Relaxed structures: CoNi3Si8

Biaxial strain was applied to CoNi3Si8 in the (111) plane. Positive strain is tensile. The atoms and the rest of the lattice relaxed, so that the only stress is the imposed one.

CoNi3Si8 (Pm-3m), -0.5% biaxial strain in the (111) plane, relaxed in PBE (VASP):
{"group": "R-3m", "cell": {"a": 7.609, "c": 9.394}, "sites": [["Co", "3a", 0, 0, 0], ["Ni", "9e", 0, 0.5, 0], ["Si", "6c", 0, 0, 0.2474], ["Si", "18h", 0.0026, 0.5013, 0.75]]}

CoNi3Si8 (Pm-3m), -1% biaxial strain in the (111) plane, relaxed in PBE (VASP):
{"group": "R-3m", "cell": {"a": 7.571, "c": 9.423}, "sites": [["Co", "3a", 0, 0, 0], ["Ni", "9e", 0, 0.5, 0], ["Si", "6c", 0, 0, 0.2468], ["Si", "18h", 0.0025, 0.5013, 0.7506]]}

CoNi3Si8 (Pm-3m), -1.5% biaxial strain in the (111) plane, relaxed in PBE (VASP):
{"group": "R-3m", "cell": {"a": 7.532, "c": 9.453}, "sites": [["Co", "3a", 0, 0, 0], ["Ni", "9e", 0, 0.5, 0], ["Si", "6c", 0, 0, 0.2462], ["Si", "18h", 0.0025, 0.5012, 0.7513]]}

CoNi3Si8 (Pm-3m), -1.5% biaxial strain in the (111) plane, other dimensions held, relaxed in PBE (VASP):
{"group": "R-3m", "cell": {"a": 7.532, "c": 9.366}, "sites": [["Co", "3a", 0, 0, 0], ["Ni", "9e", 0, 0.5, 0], ["Si", "6c", 0, 0, 0.2469], ["Si", "18h", 0.0024, 0.5012, 0.7506]]}
